Ba3As2N (P-62m)

This crystal was built from Ba3As2P (P-62m) by replacing P by N.

The geometry is from r2SCAN (VASP, 520 eV cutoff) under symmetry constraints. Single-point runs followed with the hybrid HSE06 (VASP). Values from PBEsol (VASP) and the machine-learned potential PET-OMat-S+D3(BJ) follow a separate relaxation.

Computing times, on virtual CPUs of a shared AMD EPYC server
Method | k-points | One run
r2SCAN (VASP) | 4×4×4 | 4.7 min on 2 CPUs
PBEsol (VASP) | 4×4×4 | 4.7 min on 1 CPU
SCAN (VASP) | 4×4×4 | 6.8 min on 2 CPUs
rMS-RPBEl (VASP) | 4×4×4 | 4.5 min on 2 CPUs
B3PW91 (VASP) | 2×2×2 | 2.2 min on 8 CPUs
HSE06 (VASP) | 3×3×3 | 10 min on 16 CPUs
PET-OMat-S+D3(BJ) | n/a | under 1 s on 1 CPU
One run is the wall time to compute the 12-atom cell from scratch, at fixed geometry with those k-points, plus any analysis of its bands, orbitals and charges, which differs between methods. Semilocal runs correct the energies, forces and stresses of HSE06 (VASP) for a coarse k-mesh, and a single run's time leaves them out.

A machine-learned potential finds that this structure, once disturbed, distorts and gains at least 52 meV per atom. The HSE06 k-mesh is coarse, which can put its gap about 0.05 eV off.

Property | r2SCAN | HSE06 | PBEsol | PET-OMat-S+D3(BJ)
Band gap (eV) | 0.34 | 0.86 | 0.00 | n/a
Formation energy (eV/atom) | −0.942 | n/a | −0.796 | −0.785
Volume per atom (Å³) | 30.74 | n/a | 29.45 | 30.26
Harmonic-mean electron mass (m_e) | 0.276 | n/a | n/a | n/a
Highest TO phonon at Γ (cm⁻¹) | n/a | n/a | 583 | 764

In r2SCAN the gap is nearly direct; the valence edge is mainly N p; the conduction edge is mainly As p and As s. The hybrid B3PW91 in the program VASP disagrees on the band gap, giving 1.35 eV.

At 0 K, r2SCAN finds a vibration that is very soft or unstable.

The crystal is hexagonal (P-62m). Its primitive cell in POSCAR format:
Ba3As2N
1.0
8.1888 0 0
-4.0944 7.0917 0
0 0 6.3526
N As Ba
2 4 6
Direct
0 0 0.377
0 0 0.623
0.3333 0.6667 0.1973
0.3333 0.6667 0.8027
0.6667 0.3333 0.1973
0.6667 0.3333 0.8027
0.2783 0 0
0.7217 0.7217 0
0 0.2783 0
0.6861 0 0.5
0.3139 0.3139 0.5
0 0.6861 0.5